Computed properties of Mg2SiGe2 (Cm)

Mg2SiGe2 was modelled from Sn2SiGe2 (Cm; itself made from Ge by substitution) by replacing Sn by Mg.

Structure relaxed by PBEsol in a DFT program. Relaxed separately: the hybrid HSE06 and the machine-learned potential PET-OMat-S.

Computing times, on virtual CPUs of a shared AMD EPYC server
Method | k-points | One run
PBEsol | 7×5×7 | 79 s on 1 CPU
r2SCAN | 7×5×7 | 1.9 min on 1 CPU
HSE06 | 7×5×7 | 78 s on 8 CPUs
PET-OMat-S | n/a | under 1 s on 1 CPU
One run is the wall time to compute the 10-atom cell from scratch, at fixed geometry with those k-points, plus any analysis of its bands, orbitals and charges, which differs between methods.

An atom moved by 1.5 Å as the cell relaxed, so its bonds may not be those that it was built with. The cell's proportions changed by 43% as it relaxed. HSE06 tends to make a metal's bands too wide and its moments too large, so a GGA is often nearer to measurement. The density of states is a broadened average over interpolated bands, and can be 20% or more from the value at the Fermi level itself.

data_Mg2SiGe2
_symmetry_space_group_name_H-M 'Cm'
_symmetry_Int_Tables_number 8
_cell_length_a 20.538
_cell_length_b 3.757
_cell_length_c 5.416
_cell_angle_alpha 90
_cell_angle_beta 94.66
_cell_angle_gamma 90
loop_
_atom_site_label
_atom_site_fract_x
_atom_site_fract_y
_atom_site_fract_z
Si1 0.986 0 0.7678
Si2 0.3317 0 0.1788
Ge1 0.2524 0 0.8259
Ge2 0.0861 0 0.0431
Ge3 0.6166 0 0.3193
Ge4 0.5062 0 0.4969
Mg1 0.93 0 0.2082
Mg2 0.3801 0 0.7018
Mg3 0.7568 0 0.4032
Mg4 0.6542 0 0.8053

Formation energy (eV/atom): PBEsol gives 0.047, HSE06 gives 0.095, PET-OMat-S gives 0.060
Volume per atom (Å³): PBEsol gives 20.83, HSE06 gives 21.14, PET-OMat-S gives 21.55
Bulk modulus (GPa): PBEsol gives 54, PET-OMat-S gives 50
Density of states at E_F (states/eV per atom): PBEsol gives 0.27, HSE06 gives 0.17
Shear modulus (GPa): PBEsol gives 15, PET-OMat-S gives 12

It has no band gap in PBEsol. It has none in HSE06 either.

At 0 K, PBEsol finds no imaginary vibration at the zone centre. In PBEsol it is unstable against its elements.